Crystal record: Fe3CoSi4 (R3)

The starting structure is a calculated one from the Open Quantum Materials Database.

We optimised the atoms and lattice with plane-wave PBEsol in our DFT code, keeping the symmetry. We then ran the hybrid HSE06 (our DFT code) and OFR2 (VASP) on the result. For comparison we relaxed it with the machine-learned potential MACE-MPA-0.

Computing times, on virtual CPUs of a shared AMD EPYC server
Method | k-points | One run
PBEsol (our DFT code) | 9×9×9 | 2 min on 1 CPU
OFR2 (VASP) | 9×9×9 | not given
r2SCAN (VASP) | 9×9×9 | not given
HSE06 (our DFT code) | 7×7×7 | 85 s on 8 CPUs
MACE-MPA-0 | n/a | under 1 s on 1 CPU
PBEsol+DMFT (w2dynamics) | 8×8×8 | not given
One run is the wall time to compute the 8-atom cell from scratch, at fixed geometry with those k-points, plus any analysis of its bands, orbitals and charges, which differs between methods. DMFT's k-points and times are for primitive cells, which can have fewer atoms, and one run covers its bands and all the iterations of its loop.

HSE06 tends to make a metal's bands too wide and its moments too large, so a GGA is often nearer to measurement. OFR2 is an orbital-free form of r2SCAN, made for metals, which takes the density's Laplacian in place of the kinetic energy density. The density of states is a broadened average over interpolated bands, and can be 20% or more from the value at the Fermi level itself. The spins were started parallel, and another order may lie lower.

{"space_group": "R3 (No. 146, hexagonal axes)", "abc_angstrom": [6.222, 6.222, 7.647], "angles": [90, 90, 120], "sites": [["Si", "3a", 0, 0, 0.2217], ["Si", "9b", 0.4374, 0.0607, 0.1003], ["Fe", "9b", 0.2416, 0.26, 0], ["Co", "3a", 0, 0, 0.5194]]}

Formation energy (eV/atom): PBEsol gives −0.653, MACE-MPA-0 gives −0.550
Spin moment per atom (μB): PBEsol gives 0.20, HSE06 gives 0.60, OFR2 gives 0.32
Volume per atom (Å³): PBEsol gives 10.68, MACE-MPA-0 gives 10.66
Bulk modulus (GPa): MACE-MPA-0 gives 206
Density of states at E_F (states/eV per atom): PBEsol gives 0.80, HSE06 gives 0.19, OFR2 gives 0.72

It has no band gap in PBEsol, and the states at the Fermi level are mainly Fe d. It has none in HSE06 either. Dynamical mean-field theory (PBEsol+DMFT in w2dynamics; U = 7.3 eV and J = 0.88 eV on Co d; U = 6.6 eV and J = 0.82 eV on Fe d) describes the paramagnet at 600 K. Such results depend on U and J. The paramagnet is a Fermi liquid. It has a mass enhancement of 1.5 and no large unscreened d moment.

At 0 K, MACE-MPA-0 finds no imaginary vibration in a supercell of 64 atoms.